Relaxed structures: VRh

In VRh, one Rh atom in 16 was replaced by Ge or Nb. All runs used one cell of 32 atoms, in which the atoms and the lattice relaxed.

VRh (P4/mmm), relaxed in r2SCAN+rVV10+SOC:
{"group": "P4/mmm", "cell": {"a": 2.708, "c": 3.624}, "sites": [["Rh", "1d", 0.5, 0.5, 0.5], ["V", "1a", 0, 0, 0]]}

VRh (P4/mmm), relaxed in HSEsol:
{"group": "P4/mmm", "cell": {"a": 2.676, "c": 3.601}, "sites": [["Rh", "1d", 0.5, 0.5, 0.5], ["V", "1a", 0, 0, 0]]}

Ge substituting for Rh in VRh (P4/mmm), 1 in 16, relaxed in r2SCAN:
{"group": "I4/mmm", "cell": {"a": 7.624, "c": 14.76}, "sites": [["Ge", "2a", 0, 0, 0], ["Rh", "2b", 0, 0, 0.5], ["Rh", "4c", 0, 0.5, 0], ["Rh", "4d", 0, 0.5, 0.25], ["Rh", "4e", 0, 0, 0.2455], ["Rh", "8f", 0.25, 0.25, 0.25], ["Rh", "8h", 0.2463, 0.2463, 0], ["V", "16n", 0, 0.2455, 0.3748], ["V", "16n", 0, 0.2576, 0.1275]]}

Ge substituting for Rh in VRh (P4/mmm), 1 in 16, relaxed in PBEsol:
{"group": "I4/mmm", "cell": {"a": 7.578, "c": 14.704}, "sites": [["Ge", "2a", 0, 0, 0], ["Rh", "2b", 0, 0, 0.5], ["Rh", "4c", 0, 0.5, 0], ["Rh", "4d", 0, 0.5, 0.25], ["Rh", "4e", 0, 0, 0.2465], ["Rh", "8f", 0.25, 0.25, 0.25], ["Rh", "8h", 0.2466, 0.2466, 0], ["V", "16n", 0, 0.2462, 0.3749], ["V", "16n", 0, 0.2569, 0.1275]]}

Ge substituting for Rh in VRh (P4/mmm), 1 in 16, relaxed in r2SCAN+rVV10+SOC:
{"group": "I4/mmm", "cell": {"a": 7.603, "c": 14.722}, "sites": [["Ge", "2a", 0, 0, 0], ["Rh", "2b", 0, 0, 0.5], ["Rh", "4c", 0, 0.5, 0], ["Rh", "4d", 0, 0.5, 0.25], ["Rh", "4e", 0, 0, 0.2458], ["Rh", "8f", 0.25, 0.25, 0.25], ["Rh", "8h", 0.2464, 0.2464, 0], ["V", "16n", 0, 0.2458, 0.3748], ["V", "16n", 0, 0.2572, 0.1274]]}

Ge substituting for Rh in VRh (P4/mmm), 1 in 16, relaxed in HSE06:
{"group": "I4/mmm", "cell": {"a": 7.577, "c": 14.731}, "sites": [["Ge", "2a", 0, 0, 0], ["Rh", "2b", 0, 0, 0.5], ["Rh", "4c", 0, 0.5, 0], ["Rh", "4d", 0, 0.5, 0.25], ["Rh", "4e", 0, 0, 0.2387], ["Rh", "8f", 0.25, 0.25, 0.25], ["Rh", "8h", 0.2454, 0.2454, 0], ["V", "16n", 0, 0.2402, 0.3745], ["V", "16n", 0, 0.2631, 0.1277]]}

Ge substituting for Rh in VRh (P4/mmm), 1 in 16, relaxed in HSEsol:
{"group": "I4/mmm", "cell": {"a": 7.515, "c": 14.634}, "sites": [["Ge", "2a", 0, 0, 0], ["Rh", "2b", 0, 0, 0.5], ["Rh", "4c", 0, 0.5, 0], ["Rh", "4d", 0, 0.5, 0.25], ["Rh", "4e", 0, 0, 0.2404], ["Rh", "8f", 0.25, 0.25, 0.25], ["Rh", "8h", 0.2455, 0.2455, 0], ["V", "16n", 0, 0.2414, 0.3746], ["V", "16n", 0, 0.2621, 0.1277]]}

Nb substituting for Rh in VRh (P4/mmm), 1 in 16, relaxed in r2SCAN:
{"group": "I4/mmm", "cell": {"a": 7.739, "c": 14.533}, "sites": [["Nb", "2a", 0, 0, 0], ["Rh", "2b", 0, 0, 0.5], ["Rh", "4c", 0, 0.5, 0], ["Rh", "4d", 0, 0.5, 0.25], ["Rh", "4e", 0, 0, 0.2278], ["Rh", "8f", 0.25, 0.25, 0.25], ["Rh", "8h", 0.2492, 0.2492, 0.5], ["V", "16n", 0, 0.2341, 0.3736], ["V", "16n", 0, 0.2701, 0.1276]]}

Nb substituting for Rh in VRh (P4/mmm), 1 in 16, relaxed in PBEsol:
{"group": "I4/mmm", "cell": {"a": 7.677, "c": 14.511}, "sites": [["Nb", "2a", 0, 0, 0], ["Rh", "2b", 0, 0, 0.5], ["Rh", "4c", 0, 0.5, 0], ["Rh", "4d", 0, 0.5, 0.25], ["Rh", "4e", 0, 0, 0.2306], ["Rh", "8f", 0.25, 0.25, 0.25], ["Rh", "8h", 0.249, 0.249, 0.5], ["V", "16n", 0, 0.236, 0.3736], ["V", "16n", 0, 0.2688, 0.1275]]}

Nb substituting for Rh in VRh (P4/mmm), 1 in 16, relaxed in r2SCAN+rVV10+SOC:
{"group": "I4/mmm", "cell": {"a": 7.717, "c": 14.494}, "sites": [["Nb", "2a", 0, 0, 0], ["Rh", "2b", 0, 0, 0.5], ["Rh", "4c", 0, 0.5, 0], ["Rh", "4d", 0, 0.5, 0.25], ["Rh", "4e", 0, 0, 0.2283], ["Rh", "8f", 0.25, 0.25, 0.25], ["Rh", "8h", 0.249, 0.249, 0.5], ["V", "16n", 0, 0.2344, 0.3735], ["V", "16n", 0, 0.2698, 0.1275]]}

Nb substituting for Rh in VRh (P4/mmm), 1 in 16, relaxed in HSE06:
{"group": "I4/mmm", "cell": {"a": 7.726, "c": 14.413}, "sites": [["Nb", "2a", 0, 0, 0], ["Rh", "2b", 0, 0, 0.5], ["Rh", "4c", 0, 0.5, 0], ["Rh", "4d", 0, 0.5, 0.25], ["Rh", "4e", 0, 0, 0.2224], ["Rh", "8f", 0.25, 0.25, 0.25], ["Rh", "8h", 0.2496, 0.2496, 0], ["V", "16n", 0, 0.2294, 0.3737], ["V", "16n", 0, 0.2721, 0.1276]]}

Nb substituting for Rh in VRh (P4/mmm), 1 in 16, relaxed in HSEsol:
{"group": "I4/mmm", "cell": {"a": 7.656, "c": 14.332}, "sites": [["Nb", "2a", 0, 0, 0], ["Rh", "2b", 0, 0, 0.5], ["Rh", "4c", 0, 0.5, 0], ["Rh", "4d", 0, 0.5, 0.25], ["Rh", "4e", 0, 0, 0.2232], ["Rh", "8f", 0.25, 0.25, 0.25], ["Rh", "8h", 0.2498, 0.2498, 0], ["V", "16n", 0, 0.2299, 0.3737], ["V", "16n", 0, 0.2723, 0.1276]]}
